Relaxed structures: HgZn3S4

Biaxial strain was applied to HgZn3S4 in the (0001) plane. Positive strain is tensile. Indices refer to the conventional cell of the ordered crystal (P3m1). The atoms and the rest of the lattice relaxed, so that the only stress is the imposed one.

HgZn3S4 (P3m1), -1.5% biaxial strain in the (0001) plane, relaxed in PBE (VASP):
{"group": "P3m1", "cell": {"a": 3.869, "c": 13.151}, "sites": [["Hg", "1b", "1/3", "2/3", 0.009], ["S", "1b", "1/3", "2/3", 0.2017], ["S", "1b", "1/3", "2/3", 0.6797], ["S", "1c", "2/3", "1/3", 0.4404], ["S", "1c", "2/3", "1/3", 0.9174], ["Zn", "1b", "1/3", "2/3", 0.5009], ["Zn", "1c", "2/3", "1/3", 0.2615], ["Zn", "1c", "2/3", "1/3", 0.7395]]}

HgZn3S4 (P3m1), -0.75% biaxial strain in the (0001) plane, relaxed in PBE (VASP):
{"group": "P3m1", "cell": {"a": 3.898, "c": 13.089}, "sites": [["Hg", "1b", "1/3", "2/3", 0.008], ["S", "1b", "1/3", "2/3", 0.2022], ["S", "1b", "1/3", "2/3", 0.6803], ["S", "1c", "2/3", "1/3", 0.441], ["S", "1c", "2/3", "1/3", 0.9181], ["Zn", "1b", "1/3", "2/3", 0.5004], ["Zn", "1c", "2/3", "1/3", 0.2609], ["Zn", "1c", "2/3", "1/3", 0.7391]]}

HgZn3S4 (P3m1), +0.75% biaxial strain in the (0001) plane, relaxed in PBE (VASP):
{"group": "P3m1", "cell": {"a": 3.957, "c": 12.965}, "sites": [["Hg", "1b", "1/3", "2/3", 0.006], ["S", "1b", "1/3", "2/3", 0.203], ["S", "1b", "1/3", "2/3", 0.6816], ["S", "1c", "2/3", "1/3", 0.442], ["S", "1c", "2/3", "1/3", 0.9196], ["Zn", "1b", "1/3", "2/3", 0.4996], ["Zn", "1c", "2/3", "1/3", 0.2598], ["Zn", "1c", "2/3", "1/3", 0.7383]]}

HgZn3S4 (P3m1), +1.5% biaxial strain in the (0001) plane, relaxed in PBE (VASP):
{"group": "P3m1", "cell": {"a": 3.987, "c": 12.905}, "sites": [["Hg", "1b", "1/3", "2/3", 0.005], ["S", "1b", "1/3", "2/3", 0.2034], ["S", "1b", "1/3", "2/3", 0.6822], ["S", "1c", "2/3", "1/3", 0.4425], ["S", "1c", "2/3", "1/3", 0.9203], ["Zn", "1b", "1/3", "2/3", 0.4993], ["Zn", "1c", "2/3", "1/3", 0.2593], ["Zn", "1c", "2/3", "1/3", 0.738]]}

HgZn3S4 (P3m1), +1.5% biaxial strain in the (0001) plane, other dimensions held, relaxed in PBE (VASP):
{"group": "P3m1", "cell": {"a": 3.987, "c": 13.027}, "sites": [["Hg", "1b", "1/3", "2/3", 0.0054], ["S", "1b", "1/3", "2/3", 0.2028], ["S", "1b", "1/3", "2/3", 0.6817], ["S", "1c", "2/3", "1/3", 0.442], ["S", "1c", "2/3", "1/3", 0.9199], ["Zn", "1b", "1/3", "2/3", 0.4997], ["Zn", "1c", "2/3", "1/3", 0.2598], ["Zn", "1c", "2/3", "1/3", 0.7385]]}
